Relaxed structures: Cu2HgSnTe4

In Cu2HgSnTe4, one Sn atom in 4 was replaced by V, Ge or Pb. All runs used one cell of 32 atoms, in which the atoms and the lattice relaxed.

V substituting for Sn in Cu2HgSnTe4 (I-42m), 1 in 4, spin-polarized, relaxed in r2SCAN:
{"group": "I-4m2", "cell": {"a": 8.774, "c": 24.777}, "sites": [["Cu", "16j", 0.2482, 0.2498, 0.6237], ["Hg", "4e", 0, 0, 0.2489], ["Hg", "4f", 0, 0.5, 0.5052], ["Sn", "2a", 0, 0, 0], ["Sn", "2c", 0, 0.5, 0.25], ["Sn", "2d", 0, 0.5, 0.75], ["Te", "8i", 0, 0.2333, 0.5676], ["Te", "8i", 0, 0.2502, 0.0702], ["Te", "8i", 0, 0.2515, 0.321], ["Te", "8i", 0, 0.2535, 0.8222], ["V", "2b", 0, 0, 0.5]]}

V substituting for Sn in Cu2HgSnTe4 (I-42m), 1 in 4, spin-polarized, relaxed in PBEsol (doubtful):
{"group": "I-4m2", "cell": {"a": 8.724, "c": 24.317}, "sites": [["Cu", "16j", 0.2474, 0.2481, 0.6236], ["Hg", "4e", 0, 0, 0.2469], ["Hg", "4f", 0, 0.5, 0.5038], ["Sn", "2a", 0, 0, 0], ["Sn", "2c", 0, 0.5, 0.25], ["Sn", "2d", 0, 0.5, 0.75], ["Te", "8i", 0, 0.2294, 0.5665], ["Te", "8i", 0, 0.248, 0.3212], ["Te", "8i", 0, 0.2514, 0.0711], ["Te", "8i", 0, 0.2541, 0.8243], ["V", "2b", 0, 0, 0.5]]}

V substituting for Sn in Cu2HgSnTe4 (I-42m), 1 in 4, spin-polarized, relaxed in r2SCAN+rVV10:
{"group": "I-4m2", "cell": {"a": 8.719, "c": 24.647}, "sites": [["Cu", "16j", 0.2482, 0.2498, 0.6237], ["Hg", "4e", 0, 0, 0.2488], ["Hg", "4f", 0, 0.5, 0.5051], ["Sn", "2a", 0, 0, 0], ["Sn", "2c", 0, 0.5, 0.25], ["Sn", "2d", 0, 0.5, 0.75], ["Te", "8i", 0, 0.2334, 0.5677], ["Te", "8i", 0, 0.2509, 0.0703], ["Te", "8i", 0, 0.251, 0.3211], ["Te", "8i", 0, 0.2532, 0.8224], ["V", "2b", 0, 0, 0.5]]}

Ge substituting for Sn in Cu2HgSnTe4 (I-42m), 1 in 4, relaxed in r2SCAN:
{"group": "I-4m2", "cell": {"a": 8.832, "c": 24.52}, "sites": [["Cu", "16j", 0.2468, 0.2472, 0.6236], ["Ge", "2b", 0, 0, 0.5], ["Hg", "4e", 0, 0, 0.2468], ["Hg", "4f", 0, 0.5, 0.501], ["Sn", "2a", 0, 0, 0], ["Sn", "2c", 0, 0.5, 0.25], ["Sn", "2d", 0, 0.5, 0.75], ["Te", "8i", 0, 0.2361, 0.5675], ["Te", "8i", 0, 0.2478, 0.0712], ["Te", "8i", 0, 0.2503, 0.3204], ["Te", "8i", 0, 0.2566, 0.8235]]}

Ge substituting for Sn in Cu2HgSnTe4 (I-42m), 1 in 4, relaxed in PBEsol:
{"group": "I-4m2", "cell": {"a": 8.753, "c": 24.333}, "sites": [["Cu", "16j", 0.2468, 0.2472, 0.6236], ["Ge", "2b", 0, 0, 0.5], ["Hg", "4e", 0, 0, 0.2469], ["Hg", "4f", 0, 0.5, 0.5009], ["Sn", "2a", 0, 0, 0], ["Sn", "2c", 0, 0.5, 0.25], ["Sn", "2d", 0, 0.5, 0.75], ["Te", "8i", 0, 0.2384, 0.5682], ["Te", "8i", 0, 0.2482, 0.3211], ["Te", "8i", 0, 0.25, 0.072], ["Te", "8i", 0, 0.2544, 0.8242]]}

Ge substituting for Sn in Cu2HgSnTe4 (I-42m), 1 in 4, relaxed in r2SCAN+rVV10:
{"group": "I-4m2", "cell": {"a": 8.779, "c": 24.371}, "sites": [["Cu", "16j", 0.2467, 0.247, 0.6236], ["Ge", "2b", 0, 0, 0.5], ["Hg", "4e", 0, 0, 0.2465], ["Hg", "4f", 0, 0.5, 0.5011], ["Sn", "2a", 0, 0, 0], ["Sn", "2c", 0, 0.5, 0.25], ["Sn", "2d", 0, 0.5, 0.75], ["Te", "8i", 0, 0.2364, 0.5676], ["Te", "8i", 0, 0.2484, 0.0714], ["Te", "8i", 0, 0.2496, 0.3204], ["Te", "8i", 0, 0.2564, 0.8237]]}

Pb substituting for Sn in Cu2HgSnTe4 (I-42m), 1 in 4, relaxed in r2SCAN:
{"group": "I-4m2", "cell": {"a": 8.872, "c": 24.794}, "sites": [["Cu", "16j", 0.2479, 0.249, 0.8745], ["Hg", "4e", 0, 0, 0.2523], ["Hg", "4f", 0, 0.5, 0.5008], ["Pb", "2b", 0, 0, 0.5], ["Sn", "2a", 0, 0, 0], ["Sn", "2c", 0, 0.5, 0.25], ["Sn", "2d", 0, 0.5, 0.75], ["Te", "8i", 0, 0.2475, 0.0709], ["Te", "8i", 0, 0.25, 0.8197], ["Te", "8i", 0, 0.2548, 0.5741], ["Te", "8i", 0, 0.2548, 0.3218]]}

Pb substituting for Sn in Cu2HgSnTe4 (I-42m), 1 in 4, relaxed in PBEsol:
{"group": "I-4m2", "cell": {"a": 8.788, "c": 24.605}, "sites": [["Cu", "16j", 0.2483, 0.2488, 0.8745], ["Hg", "4e", 0, 0, 0.252], ["Hg", "4f", 0, 0.5, 0.5005], ["Pb", "2b", 0, 0, 0.5], ["Sn", "2a", 0, 0, 0], ["Sn", "2c", 0, 0.5, 0.25], ["Sn", "2d", 0, 0.5, 0.75], ["Te", "8i", 0, 0.248, 0.8206], ["Te", "8i", 0, 0.2493, 0.0716], ["Te", "8i", 0, 0.2523, 0.3225], ["Te", "8i", 0, 0.256, 0.5745]]}

Pb substituting for Sn in Cu2HgSnTe4 (I-42m), 1 in 4, relaxed in r2SCAN+rVV10:
{"group": "I-4m2", "cell": {"a": 8.819, "c": 24.64}, "sites": [["Cu", "16j", 0.2479, 0.2487, 0.8745], ["Hg", "4e", 0, 0, 0.2524], ["Hg", "4f", 0, 0.5, 0.5008], ["Pb", "2b", 0, 0, 0.5], ["Sn", "2a", 0, 0, 0], ["Sn", "2c", 0, 0.5, 0.25], ["Sn", "2d", 0, 0.5, 0.75], ["Te", "8i", 0, 0.248, 0.071], ["Te", "8i", 0, 0.2494, 0.8198], ["Te", "8i", 0, 0.2545, 0.322], ["Te", "8i", 0, 0.255, 0.5742]]}
